Relaxed structures: Cs2CaCl4

In Cs2CaCl4, every Ca atom was replaced by Zn, Sr or Ba. Each began in the structure of Cs2CaCl4, and the atoms and the lattice relaxed within its symmetry.

Cs2CaCl4 (I4/mmm), relaxed in r2SCAN (our DFT code):
{"group": "I4/mmm", "cell": {"a": 5.379, "c": 17.322}, "sites": [["Ca", "2a", 0, 0, 0], ["Cl", "4c", 0, 0.5, 0], ["Cl", "4e", 0, 0, 0.1574], ["Cs", "4e", 0, 0, 0.3567]]}

Cs2CaCl4 (I4/mmm), relaxed in PBEsol+D3(BJ) (GPAW):
{"group": "I4/mmm", "cell": {"a": 5.242, "c": 16.771}, "sites": [["Ca", "2a", 0, 0, 0], ["Cl", "4c", 0, 0.5, 0], ["Cl", "4e", 0, 0, 0.16], ["Cs", "4e", 0, 0, 0.3569]]}

Cs2CaCl4 (I4/mmm), relaxed in r2SCAN+D4 (our DFT code):
{"group": "I4/mmm", "cell": {"a": 5.359, "c": 17.261}, "sites": [["Ca", "2a", 0, 0, 0], ["Cl", "4c", 0, 0.5, 0], ["Cl", "4e", 0, 0, 0.1578], ["Cs", "4e", 0, 0, 0.3566]]}

Cs2CaCl4 (I4/mmm), relaxed in PBE0 (VASP):
{"group": "I4/mmm", "cell": {"a": 5.414, "c": 17.372}, "sites": [["Ca", "2a", 0, 0, 0], ["Cl", "4c", 0, 0.5, 0], ["Cl", "4e", 0, 0, 0.1573], ["Cs", "4e", 0, 0, 0.3562]]}

Cs2CaCl4 (I4/mmm), relaxed in PBEsol+D3 (SIESTA):
{"group": "I4/mmm", "cell": {"a": 5.288, "c": 17.062}, "sites": [["Ca", "2a", 0, 0, 0], ["Cl", "4c", 0, 0.5, 0], ["Cl", "4e", 0, 0, 0.1578], ["Cs", "4e", 0, 0, 0.3552]]}

Cs2ZnCl4 (I4/mmm), unstable to distortion according to a learned potential, relaxed in r2SCAN (our DFT code):
{"group": "I4/mmm", "cell": {"a": 5.123, "c": 16.61}, "sites": [["Cl", "4c", 0, 0.5, 0], ["Cl", "4e", 0, 0, 0.1439], ["Cs", "4e", 0, 0, 0.3577], ["Zn", "2a", 0, 0, 0]]}

Cs2ZnCl4 (I4/mmm), unstable to distortion according to a learned potential, relaxed in PBEsol (our DFT code):
{"group": "I4/mmm", "cell": {"a": 5.058, "c": 16.381}, "sites": [["Cl", "4c", 0, 0.5, 0], ["Cl", "4e", 0, 0, 0.145], ["Cs", "4e", 0, 0, 0.3584], ["Zn", "2a", 0, 0, 0]]}

Cs2ZnCl4 (I4/mmm), unstable to distortion according to a learned potential, relaxed in PBE0 (VASP):
{"group": "I4/mmm", "cell": {"a": 5.168, "c": 16.626}, "sites": [["Cl", "4c", 0, 0.5, 0], ["Cl", "4e", 0, 0, 0.1433], ["Cs", "4e", 0, 0, 0.3589], ["Zn", "2a", 0, 0, 0]]}

Cs2ZnCl4 (I4/mmm), unstable to distortion according to a learned potential, relaxed in PBEsol+D3 (SIESTA):
{"group": "I4/mmm", "cell": {"a": 5.034, "c": 16.399}, "sites": [["Cl", "4c", 0, 0.5, 0], ["Cl", "4e", 0, 0, 0.1464], ["Cs", "4e", 0, 0, 0.3572], ["Zn", "2a", 0, 0, 0]]}

Cs2SrCl4 (I4/mmm), unstable to distortion according to a learned potential, relaxed in PBEsol (our DFT code):
{"group": "I4/mmm", "cell": {"a": 5.575, "c": 17.161}, "sites": [["Cl", "4c", 0, 0.5, 0], ["Cl", "4e", 0, 0, 0.1646], ["Cs", "4e", 0, 0, 0.3584], ["Sr", "2a", 0, 0, 0]]}

Cs2SrCl4 (I4/mmm), unstable to distortion according to a learned potential, relaxed in PBEsol+D3(BJ) (GPAW):
{"group": "I4/mmm", "cell": {"a": 5.494, "c": 16.906}, "sites": [["Cl", "4c", 0, 0.5, 0], ["Cl", "4e", 0, 0, 0.1661], ["Cs", "4e", 0, 0, 0.3591], ["Sr", "2a", 0, 0, 0]]}

Cs2SrCl4 (I4/mmm), unstable to distortion according to a learned potential, relaxed in PBE0 (VASP):
{"group": "I4/mmm", "cell": {"a": 5.66, "c": 17.521}, "sites": [["Cl", "4c", 0, 0.5, 0], ["Cl", "4e", 0, 0, 0.1635], ["Cs", "4e", 0, 0, 0.357], ["Sr", "2a", 0, 0, 0]]}

Cs2SrCl4 (I4/mmm), unstable to distortion according to a learned potential, relaxed in HSE06 (our DFT code):
{"group": "I4/mmm", "cell": {"a": 5.66, "c": 17.537}, "sites": [["Cl", "4c", 0, 0.5, 0], ["Cl", "4e", 0, 0, 0.1633], ["Cs", "4e", 0, 0, 0.3568], ["Sr", "2a", 0, 0, 0]]}

Cs2SrCl4 (I4/mmm), unstable to distortion according to a learned potential, relaxed in PBEsol+D3 (SIESTA):
{"group": "I4/mmm", "cell": {"a": 5.512, "c": 17.229}, "sites": [["Cl", "4c", 0, 0.5, 0], ["Cl", "4e", 0, 0, 0.1639], ["Cs", "4e", 0, 0, 0.3558], ["Sr", "2a", 0, 0, 0]]}

Cs2BaCl4 (I4/mmm), unstable to distortion according to a learned potential, relaxed in PBEsol (our DFT code):
{"group": "I4/mmm", "cell": {"a": 5.882, "c": 17.284}, "sites": [["Ba", "2a", 0, 0, 0], ["Cl", "4c", 0, 0.5, 0], ["Cl", "4e", 0, 0, 0.1714], ["Cs", "4e", 0, 0, 0.3603]]}

Cs2BaCl4 (I4/mmm), unstable to distortion according to a learned potential, relaxed in PBEsol+D3(BJ) (GPAW):
{"group": "I4/mmm", "cell": {"a": 5.817, "c": 17.022}, "sites": [["Ba", "2a", 0, 0, 0], ["Cl", "4c", 0, 0.5, 0], ["Cl", "4e", 0, 0, 0.1734], ["Cs", "4e", 0, 0, 0.3622]]}

Cs2BaCl4 (I4/mmm), unstable to distortion according to a learned potential, relaxed in r2SCAN+D4 (our DFT code):
{"group": "I4/mmm", "cell": {"a": 5.925, "c": 17.54}, "sites": [["Ba", "2a", 0, 0, 0], ["Cl", "4c", 0, 0.5, 0], ["Cl", "4e", 0, 0, 0.171], ["Cs", "4e", 0, 0, 0.3603]]}

Cs2BaCl4 (I4/mmm), unstable to distortion according to a learned potential, relaxed in PBE0 (VASP):
{"group": "I4/mmm", "cell": {"a": 5.962, "c": 17.669}, "sites": [["Ba", "2a", 0, 0, 0], ["Cl", "4c", 0, 0.5, 0], ["Cl", "4e", 0, 0, 0.17], ["Cs", "4e", 0, 0, 0.3582]]}

Cs2BaCl4 (I4/mmm), unstable to distortion according to a learned potential, relaxed in HSE06 (our DFT code):
{"group": "I4/mmm", "cell": {"a": 5.969, "c": 17.684}, "sites": [["Ba", "2a", 0, 0, 0], ["Cl", "4c", 0, 0.5, 0], ["Cl", "4e", 0, 0, 0.17], ["Cs", "4e", 0, 0, 0.3581]]}

Cs2BaCl4 (I4/mmm), unstable to distortion according to a learned potential, relaxed in PBEsol+D3 (SIESTA):
{"group": "I4/mmm", "cell": {"a": 5.788, "c": 17.339}, "sites": [["Ba", "2a", 0, 0, 0], ["Cl", "4c", 0, 0.5, 0], ["Cl", "4e", 0, 0, 0.1707], ["Cs", "4e", 0, 0, 0.3579]]}

Cs2SrCl4 (I4/mmm), held on the lattice of Cs2CaCl4, relaxed in r2SCAN (our DFT code):
{"group": "I4/mmm", "cell": {"a": 5.379, "c": 17.322}, "sites": [["Cl", "4c", 0, 0.5, 0], ["Cl", "4e", 0, 0, 0.1647], ["Cs", "4e", 0, 0, 0.3564], ["Sr", "2a", 0, 0, 0]]}

Cs2SrCl4 (I4/mmm), held on the lattice of Cs2CaCl4, relaxed in PBEsol (our DFT code):
{"group": "I4/mmm", "cell": {"a": 5.324, "c": 17.029}, "sites": [["Cl", "4c", 0, 0.5, 0], ["Cl", "4e", 0, 0, 0.1655], ["Cs", "4e", 0, 0, 0.3569], ["Sr", "2a", 0, 0, 0]]}

Cs2SrCl4 (I4/mmm), held on the lattice of Cs2CaCl4, relaxed in PBEsol+D3(BJ) (GPAW):
{"group": "I4/mmm", "cell": {"a": 5.242, "c": 16.768}, "sites": [["Cl", "4c", 0, 0.5, 0], ["Cl", "4e", 0, 0, 0.1669], ["Cs", "4e", 0, 0, 0.3575], ["Sr", "2a", 0, 0, 0]]}

Cs2SrCl4 (I4/mmm), held on the lattice of Cs2CaCl4, relaxed in PBE0 (VASP):
{"group": "I4/mmm", "cell": {"a": 5.414, "c": 17.372}, "sites": [["Cl", "4c", 0, 0.5, 0], ["Cl", "4e", 0, 0, 0.1646], ["Cs", "4e", 0, 0, 0.3557], ["Sr", "2a", 0, 0, 0]]}

Cs2SrCl4 (I4/mmm), held on the lattice of Cs2CaCl4, relaxed in HSE06 (our DFT code):
{"group": "I4/mmm", "cell": {"a": 5.415, "c": 17.391}, "sites": [["Cl", "4c", 0, 0.5, 0], ["Cl", "4e", 0, 0, 0.1644], ["Cs", "4e", 0, 0, 0.3555], ["Sr", "2a", 0, 0, 0]]}

Cs2SrCl4 (I4/mmm), held on the lattice of Cs2CaCl4, relaxed in PBEsol+D3 (SIESTA):
{"group": "I4/mmm", "cell": {"a": 5.288, "c": 17.061}, "sites": [["Cl", "4c", 0, 0.5, 0], ["Cl", "4e", 0, 0, 0.1649], ["Cs", "4e", 0, 0, 0.355], ["Sr", "2a", 0, 0, 0]]}
